Relaxed structures: In4SbAs3

Biaxial strain was applied to In4SbAs3 in the (0001) plane. Positive strain is tensile. The atoms and the rest of the lattice relaxed, so that the only stress is the imposed one.

In4SbAs3 (P3m1), relaxed in TPSS (VASP):
{"group": "P3m1", "cell": {"a": 4.429, "c": 14.548}, "sites": [["As", "1b", "1/3", "2/3", 0.3125], ["As", "1c", "2/3", "1/3", 0.0694], ["As", "1c", "2/3", "1/3", 0.5554], ["In", "1b", "1/3", "2/3", 0.0107], ["In", "1b", "1/3", "2/3", 0.4968], ["In", "1c", "2/3", "1/3", 0.2538], ["In", "1c", "2/3", "1/3", 0.7388], ["Sb", "1b", "1/3", "2/3", 0.8144]]}

In4SbAs3 (P3m1), -1.6% biaxial strain in the (0001) plane, relaxed in PBEsol (VASP):
{"group": "P3m1", "cell": {"a": 4.304, "c": 14.527}, "sites": [["As", "1b", "1/3", "2/3", 0.3136], ["As", "1c", "2/3", "1/3", 0.0706], ["As", "1c", "2/3", "1/3", 0.5563], ["In", "1b", "1/3", "2/3", 0.0098], ["In", "1b", "1/3", "2/3", 0.4956], ["In", "1c", "2/3", "1/3", 0.2528], ["In", "1c", "2/3", "1/3", 0.7372], ["Sb", "1b", "1/3", "2/3", 0.816]]}

In4SbAs3 (P3m1), -1.6% biaxial strain in the (0001) plane, relaxed in PBE (CP2K):
{"group": "P3m1", "cell": {"a": 4.39, "c": 14.804}, "sites": [["As", "1b", "1/3", "2/3", 0.3134], ["As", "1c", "2/3", "1/3", 0.0705], ["As", "1c", "2/3", "1/3", 0.5564], ["In", "1b", "1/3", "2/3", 0.01], ["In", "1b", "1/3", "2/3", 0.4955], ["In", "1c", "2/3", "1/3", 0.2528], ["In", "1c", "2/3", "1/3", 0.7378], ["Sb", "1b", "1/3", "2/3", 0.8156]]}

In4SbAs3 (P3m1), -0.8% biaxial strain in the (0001) plane, relaxed in PBEsol (VASP):
{"group": "P3m1", "cell": {"a": 4.339, "c": 14.458}, "sites": [["As", "1b", "1/3", "2/3", 0.3131], ["As", "1c", "2/3", "1/3", 0.0701], ["As", "1c", "2/3", "1/3", 0.5558], ["In", "1b", "1/3", "2/3", 0.0103], ["In", "1b", "1/3", "2/3", 0.4962], ["In", "1c", "2/3", "1/3", 0.2533], ["In", "1c", "2/3", "1/3", 0.7378], ["Sb", "1b", "1/3", "2/3", 0.8154]]}

In4SbAs3 (P3m1), -0.8% biaxial strain in the (0001) plane, relaxed in PBE (CP2K):
{"group": "P3m1", "cell": {"a": 4.426, "c": 14.741}, "sites": [["As", "1b", "1/3", "2/3", 0.313], ["As", "1c", "2/3", "1/3", 0.0701], ["As", "1c", "2/3", "1/3", 0.556], ["In", "1b", "1/3", "2/3", 0.0104], ["In", "1b", "1/3", "2/3", 0.496], ["In", "1c", "2/3", "1/3", 0.2533], ["In", "1c", "2/3", "1/3", 0.7383], ["Sb", "1b", "1/3", "2/3", 0.815]]}

In4SbAs3 (P3m1), +0.8% biaxial strain in the (0001) plane, relaxed in PBEsol (VASP):
{"group": "P3m1", "cell": {"a": 4.409, "c": 14.318}, "sites": [["As", "1b", "1/3", "2/3", 0.3118], ["As", "1c", "2/3", "1/3", 0.0692], ["As", "1c", "2/3", "1/3", 0.5544], ["In", "1b", "1/3", "2/3", 0.012], ["In", "1b", "1/3", "2/3", 0.4969], ["In", "1c", "2/3", "1/3", 0.2547], ["In", "1c", "2/3", "1/3", 0.7386], ["Sb", "1b", "1/3", "2/3", 0.8144]]}

In4SbAs3 (P3m1), +0.8% biaxial strain in the (0001) plane, relaxed in PBE (CP2K):
{"group": "P3m1", "cell": {"a": 4.497, "c": 14.613}, "sites": [["As", "1b", "1/3", "2/3", 0.3119], ["As", "1c", "2/3", "1/3", 0.0693], ["As", "1c", "2/3", "1/3", 0.5548], ["In", "1b", "1/3", "2/3", 0.0117], ["In", "1b", "1/3", "2/3", 0.4968], ["In", "1c", "2/3", "1/3", 0.2547], ["In", "1c", "2/3", "1/3", 0.7388], ["Sb", "1b", "1/3", "2/3", 0.814]]}

In4SbAs3 (P3m1), +1.6% biaxial strain in the (0001) plane, relaxed in PBEsol (VASP):
{"group": "P3m1", "cell": {"a": 4.444, "c": 14.249}, "sites": [["As", "1b", "1/3", "2/3", 0.311], ["As", "1c", "2/3", "1/3", 0.0688], ["As", "1c", "2/3", "1/3", 0.5538], ["In", "1b", "1/3", "2/3", 0.0128], ["In", "1b", "1/3", "2/3", 0.4972], ["In", "1c", "2/3", "1/3", 0.2554], ["In", "1c", "2/3", "1/3", 0.7389], ["Sb", "1b", "1/3", "2/3", 0.8139]]}

In4SbAs3 (P3m1), +1.6% biaxial strain in the (0001) plane, relaxed in TPSS (VASP):
{"group": "P3m1", "cell": {"a": 4.5, "c": 14.423}, "sites": [["As", "1b", "1/3", "2/3", 0.3114], ["As", "1c", "2/3", "1/3", 0.0686], ["As", "1c", "2/3", "1/3", 0.5544], ["In", "1b", "1/3", "2/3", 0.012], ["In", "1b", "1/3", "2/3", 0.4975], ["In", "1c", "2/3", "1/3", 0.255], ["In", "1c", "2/3", "1/3", 0.7397], ["Sb", "1b", "1/3", "2/3", 0.8134]]}

In4SbAs3 (P3m1), +1.6% biaxial strain in the (0001) plane, relaxed in PBE (CP2K):
{"group": "P3m1", "cell": {"a": 4.533, "c": 14.551}, "sites": [["As", "1b", "1/3", "2/3", 0.3113], ["As", "1c", "2/3", "1/3", 0.0689], ["As", "1c", "2/3", "1/3", 0.5542], ["In", "1b", "1/3", "2/3", 0.0123], ["In", "1b", "1/3", "2/3", 0.4972], ["In", "1c", "2/3", "1/3", 0.2553], ["In", "1c", "2/3", "1/3", 0.7391], ["Sb", "1b", "1/3", "2/3", 0.8135]]}

In4SbAs3 (P3m1), +1.6% biaxial strain in the (0001) plane, other dimensions held, relaxed in PBEsol (VASP):
{"group": "P3m1", "cell": {"a": 4.444, "c": 14.391}, "sites": [["As", "1b", "1/3", "2/3", 0.3116], ["As", "1c", "2/3", "1/3", 0.0692], ["As", "1c", "2/3", "1/3", 0.5544], ["In", "1b", "1/3", "2/3", 0.0122], ["In", "1b", "1/3", "2/3", 0.4969], ["In", "1c", "2/3", "1/3", 0.2549], ["In", "1c", "2/3", "1/3", 0.7387], ["Sb", "1b", "1/3", "2/3", 0.8141]]}

In4SbAs3 (P3m1), +1.6% biaxial strain in the (0001) plane, other dimensions held, relaxed in PBE (CP2K):
{"group": "P3m1", "cell": {"a": 4.533, "c": 14.679}, "sites": [["As", "1b", "1/3", "2/3", 0.3118], ["As", "1c", "2/3", "1/3", 0.0693], ["As", "1c", "2/3", "1/3", 0.5547], ["In", "1b", "1/3", "2/3", 0.0119], ["In", "1b", "1/3", "2/3", 0.4969], ["In", "1c", "2/3", "1/3", 0.255], ["In", "1c", "2/3", "1/3", 0.7388], ["Sb", "1b", "1/3", "2/3", 0.8137]]}
